Relaxed structures: W

A uniaxial stress strained pure W along [111]. Positive strain is tensile. The atoms and the rest of the lattice relaxed, so that the only stress is the imposed one.

W (Pm-3n), -2% uniaxial strain along [111], relaxed in r2SCAN (VASP):
{"group": "R-3c", "cell": {"a": 7.208, "c": 8.589}, "sites": [["W", "6b", 0, 0, 0], ["W", "18e", 0, 0.2495, 0.75]]}

W (Pm-3n), -2% uniaxial strain along [111], relaxed in PBEsol (Quantum ESPRESSO):
{"group": "R-3c", "cell": {"a": 7.166, "c": 8.54}, "sites": [["W", "6b", 0, 0, 0], ["W", "18e", 0, 0.2497, 0.75]]}

W (Pm-3n), -1% uniaxial strain along [111], relaxed in r2SCAN (VASP):
{"group": "R-3c", "cell": {"a": 7.181, "c": 8.677}, "sites": [["W", "6b", 0, 0, 0], ["W", "18e", 0, 0.2497, 0.75]]}

W (Pm-3n), -1% uniaxial strain along [111], relaxed in PBEsol (Quantum ESPRESSO):
{"group": "R-3c", "cell": {"a": 7.141, "c": 8.628}, "sites": [["W", "6b", 0, 0, 0], ["W", "18e", 0, 0.2499, 0.75]]}

W (Pm-3n), +1% uniaxial strain along [111], relaxed in r2SCAN (VASP):
{"group": "R-3c", "cell": {"a": 7.132, "c": 8.852}, "sites": [["W", "6b", 0, 0, 0], ["W", "18e", 0, 0.2503, 0.75]]}

W (Pm-3n), +1% uniaxial strain along [111], relaxed in PBEsol (Quantum ESPRESSO):
{"group": "R-3c", "cell": {"a": 7.091, "c": 8.802}, "sites": [["W", "6b", 0, 0, 0], ["W", "18e", 0, 0.2501, 0.75]]}

W (Pm-3n), +2% uniaxial strain along [111], relaxed in r2SCAN (VASP):
{"group": "R-3c", "cell": {"a": 7.108, "c": 8.94}, "sites": [["W", "6b", 0, 0, 0], ["W", "18e", 0, 0.2506, 0.75]]}

W (Pm-3n), +2% uniaxial strain along [111], relaxed in PBEsol (Quantum ESPRESSO):
{"group": "R-3c", "cell": {"a": 7.067, "c": 8.889}, "sites": [["W", "6b", 0, 0, 0], ["W", "18e", 0, 0.2502, 0.75]]}

W (Pm-3n), +2% uniaxial strain along [111], other dimensions held, relaxed in r2SCAN (VASP):
{"group": "R-3c", "cell": {"a": 7.156, "c": 8.94}, "sites": [["W", "6b", 0, 0, 0], ["W", "18e", 0, 0.2505, 0.75]]}

W (Pm-3n), +2% uniaxial strain along [111], other dimensions held, relaxed in PBEsol (Quantum ESPRESSO):
{"group": "R-3c", "cell": {"a": 7.116, "c": 8.889}, "sites": [["W", "6b", 0, 0, 0], ["W", "18e", 0, 0.2502, 0.75]]}
